Monoclinic Ba2ZnO2Br2 from first principles

This crystal was derived from Sr2HgO2Br2 (C2/m) by replacing Hg by Zn, then replacing Sr by Ba.

Method
Our DFT code relaxed the cell in r2SCAN, with our DFT code's soft PAW datasets, plane waves to 500 eV, Gaussian smearing of 0.02 eV. A copy was also relaxed with the hybrid HSE06 (our DFT code) and PBEsol (our DFT code).

Computing times, on virtual CPUs of a shared AMD EPYC server
Method | k-points | One run
r2SCAN (our DFT code) | 7×7×4 | 64 s on 1 CPU
PBEsol (our DFT code) | 7×7×4 | 44 s on 1 CPU
OFR2 (VASP) | 7×7×4 | not given
r2SCAN+D3(BJ)-ATM (our DFT code) | 7×7×4 | 39 s on 1 CPU
DD-RSH-CAM (our DFT code) | 4×4×2 | 74 s on 1 CPU
HSE06 (our DFT code) | 4×4×2 | 44 s on 1 CPU
One run is the wall time to compute the 7-atom cell from scratch, at fixed geometry with those k-points, plus any analysis of its bands, orbitals and charges, which differs between methods. One run of DD-RSH-CAM (our DFT code) leaves out the run for its permittivity. Semilocal runs correct the energies, forces and stresses of HSE06 (our DFT code) for a coarse k-mesh, and a single run's time leaves them out.

The formation energy's elemental references include the Br2 molecule. The HSE06 k-mesh is coarse, which can put its gap about 0.05 eV off.

Structure
{"space_group": "C2/m (No. 12)", "abc_angstrom": [11.835, 4.251, 8.202], "angles": [90, 121.81, 90], "sites": [["O", "4i", 0.1688, 0, 0.0602], ["Br", "4i", 0.5684, 0, 0.3475], ["Ba", "4i", 0.1973, 0, 0.7625], ["Zn", "2a", 0, 0, 0]]}

Properties
Band gap (eV): r2SCAN gives 4.34, HSE06 gives 5.19, PBEsol gives 3.76
Formation energy (eV/atom): r2SCAN gives −2.457, HSE06 gives −2.304, PBEsol gives −2.259
Volume per atom (Å³): r2SCAN gives 25.05, HSE06 gives 25.30, PBEsol gives 24.06
Mean static permittivity: r2SCAN gives 10.7, PBEsol gives 11.8
Bulk modulus (GPa): HSE06 gives 34, PBEsol gives 38
Harmonic-mean electron mass (m_e): r2SCAN gives 0.411, HSE06 gives 0.383, PBEsol gives 0.376

In r2SCAN the gap is indirect; the valence edge is mainly O p. The hybrid DD-RSH-CAM in our DFT code disagrees on the band gap, giving 6.63 eV.

Stability
At 0 K, r2SCAN finds no imaginary vibration at the zone centre, though the machine-learned potential MACE-MPA-0 finds a vibration that is very soft or unstable.